Relaxed structures: CoIn2

The crystal structure of CoIn2 at 7.5 GPa was changed from Fddd to Cmc21 or P6222. The composition was held, and the atoms and the lattice relaxed at 7.5 GPa within each structure's symmetry.

CoIn2 (Cmc21), at 7.5 GPa, relaxed in r2SCAN:
{"group": "Cmc2_1", "cell": {"a": 2.895, "b": 12.288, "c": 6.276}, "sites": [["Co", "4a", 0, 0.1145, 0.4986], ["In", "4a", 0, 0.2487, 0.798], ["In", "4a", 0, 0.4963, 0.2526]]}

CoIn2 (Cmc21), at 7.5 GPa, relaxed in PBEsol:
{"group": "Cmc2_1", "cell": {"a": 2.879, "b": 11.745, "c": 6.311}, "sites": [["Co", "4a", 0, 0.1159, 0.5052], ["In", "4a", 0, 0.2255, 0.1609], ["In", "4a", 0, 0.4831, 0.2849]]}

CoIn2 (P6222), at 7.5 GPa, relaxed in r2SCAN:
{"group": "P6_222", "cell": {"a": 5.217, "c": 12.877}, "sites": [["Co", "3a", 0, 0, 0], ["Co", "3c", 0, 0.5, "2/3"], ["In", "6f", 0, 0.5, 0.0495], ["In", "6j", 0.1642, 0.3284, 0.5]]}

CoIn2 (P6222), at 7.5 GPa, relaxed in PBEsol:
{"group": "P6_222", "cell": {"a": 5.182, "c": 12.832}, "sites": [["Co", "3a", 0, 0, 0], ["Co", "3c", 0, 0.5, "2/3"], ["In", "6f", 0, 0.5, 0.0504], ["In", "6j", 0.1648, 0.3296, 0.5]]}
